Relaxed structures: LiPd2Ge

Films of LiPd2Ge with (110) faces were cut to different thicknesses. Each has the bulk's composition, and bare surfaces. Indices refer to the conventional cell of the ordered crystal (Fm-3m). The in-plane lattice was held at the bulk's, and all atoms relaxed.

The (110) surface of LiPd2Ge (Fm-3m), 4.2 Å film, relaxed in PBEsol (GPAW):
8
Lattice="4.2418 0 0 0 5.9988 0 0 0 15.1182" pbc="T T F"
Li 2.121 0 5.96
Ge 2.121 2.999 6.485
Pd 0 1.643 6.705
Pd 0 4.356 6.705
Pd 2.121 1.356 8.413
Pd 2.121 4.643 8.413
Ge 0 0 8.633
Li 0 2.999 9.158

The (110) surface of LiPd2Ge (Fm-3m), 6.4 Å film, relaxed in PBEsol (GPAW):
12
Lattice="4.2418 0 0 0 5.9988 0 0 0 17.2364" pbc="T T F"
Li 2.121 0 6.068
Ge 2.121 2.999 6.553
Pd 0 1.584 6.665
Pd 0 4.415 6.665
Ge 0 0 8.618
Pd 2.121 1.446 8.618
Li 0 2.999 8.618
Pd 2.121 4.553 8.618
Pd 0 1.584 10.572
Pd 0 4.415 10.572
Ge 2.121 2.999 10.683
Li 2.121 0 11.168

The (110) surface of LiPd2Ge (Fm-3m), 8.5 Å film, relaxed in PBEsol (GPAW):
16
Lattice="4.2418 0 0 0 5.9988 0 0 0 19.3546" pbc="T T F"
Li 2.121 0 6.085
Ge 2.121 2.999 6.463
Pd 0 1.612 6.675
Pd 0 4.387 6.675
Ge 0 0 8.583
Pd 2.121 1.506 8.616
Pd 2.121 4.493 8.616
Li 0 2.999 8.72
Li 2.121 0 10.634
Pd 0 1.493 10.738
Pd 0 4.505 10.738
Ge 2.121 2.999 10.772
Pd 2.121 1.387 12.68
Pd 2.121 4.612 12.68
Ge 0 0 12.891
Li 0 2.999 13.269
